Relaxed structures: MoB2

In MoB2, every Mo atom was replaced by Ta or W. Each began in the structure of MoB2, and the atoms and the lattice relaxed within its symmetry.

MoB2 (P6/mmm), relaxed in BLYP (VASP):
{"group": "P6/mmm", "cell": {"a": 3.033, "c": 3.449}, "sites": [["B", "2d", "1/3", "2/3", 0.5], ["Mo", "1a", 0, 0, 0]]}

MoB2 (P6/mmm), relaxed in revTPSS (VASP):
{"group": "P6/mmm", "cell": {"a": 3.019, "c": 3.3}, "sites": [["B", "2d", "1/3", "2/3", 0.5], ["Mo", "1a", 0, 0, 0]]}

TaB2 (P6/mmm), relaxed in revTPSS (VASP):
{"group": "P6/mmm", "cell": {"a": 3.09, "c": 3.286}, "sites": [["B", "2d", "1/3", "2/3", 0.5], ["Ta", "1a", 0, 0, 0]]}

WB2 (P6/mmm), unstable to distortion according to a learned potential, relaxed in revTPSS (VASP):
{"group": "P6/mmm", "cell": {"a": 3.015, "c": 3.324}, "sites": [["B", "2d", "1/3", "2/3", 0.5], ["W", "1a", 0, 0, 0]]}

TaB2 (P6/mmm), held on the lattice of MoB2, relaxed in revTPSS (VASP):
{"group": "P6/mmm", "cell": {"a": 3.019, "c": 3.3}, "sites": [["B", "2d", "1/3", "2/3", 0.5], ["Ta", "1a", 0, 0, 0]]}
